Crystal record: HfTiSnSe3S3 (Cm)

HfTiSnSe3S3 was derived from HfVSnS6 (Cm; itself made from SnS2 by substitution) by replacing V by Nb, then replacing Nb by Ti, then replacing 50% of the S by Se in an ordered pattern.

How was it computed?
HSE06+D3: hybrid DFT (VASP), gave the structure
r2SCAN+D3(BJ): meta-GGA DFT (VASP), relaxed for itself

Computing times, on virtual CPUs of a shared Intel Xeon server
Method | k-points | One run
HSE06+D3 (VASP) | 4×4×2 | 6.9 min on 16 CPUs
r2SCAN+D3(BJ) (VASP) | 8×8×4 | 3.9 min on 4 CPUs
mBJ (VASP) | 8×8×4 | 31 min on 2 CPUs
r2SCANh (VASP) | 5×5×2 | 6 min on 16 CPUs
One run is the wall time to compute the 9-atom cell from scratch, at fixed geometry with those k-points, plus any analysis of its bands, orbitals and charges, which differs between methods. Semilocal runs correct the energies, forces and stresses of HSE06+D3 (VASP) for a coarse k-mesh, and a single run's time leaves them out.

The formation energy's elemental references include the S8 molecule. HSE06+D3 (VASP): In tests on layered crystals, this functional mostly had a layer's own lattice within 1%, but put the layers 2 to 3% too far apart. The HSE06+D3 k-mesh is coarse, which can put its gap about 0.05 eV off.

Where are the atoms?
{"space_group": "Cm (No. 8)", "abc_angstrom": [13.921, 3.622, 8.872], "angles": [90, 107.52, 90], "sites": [["S", "2a", 0.1841, 0, 0.1451], ["S", "2a", 0.8127, 0, 0.8309], ["S", "2a", 0.8591, 0, 0.4871], ["Se", "2a", 0.4613, 0, 0.1938], ["Se", "2a", 0.5309, 0, 0.8061], ["Se", "2a", 0.1491, 0, 0.5409], ["Ti", "2a", 0.3465, 0, 0.6631], ["Sn", "2a", 0.6661, 0, 0.3349], ["Hf", "2a", 0.9901, 0, 0.9981]]}

What does the calculation predict?
Property | HSE06+D3 | r2SCAN+D3(BJ)
Band gap (eV) | 0.97 | 0.50
Formation energy (eV/atom) | n/a | −1.169
Volume per atom (Å³) | 23.70 | 23.29

In HSE06+D3 the gap is indirect; the valence edge is mainly Se p. Rev-vdW-DF2 in the program VASP disagrees on the band gap, giving 0.16 eV. Local-orbital LDA in the program GPAW disagrees on the band gap, giving 0.17 eV.

What is known of its stability?
At 0 K, the machine-learned potential PET-OMat-S+D3(BJ) finds no imaginary vibration in a supercell of 36 atoms. Its HSE06+D3 energy of mixing from HfTiSnS6 and HfTiSnSe6 in the Cm structure is +15 meV/atom.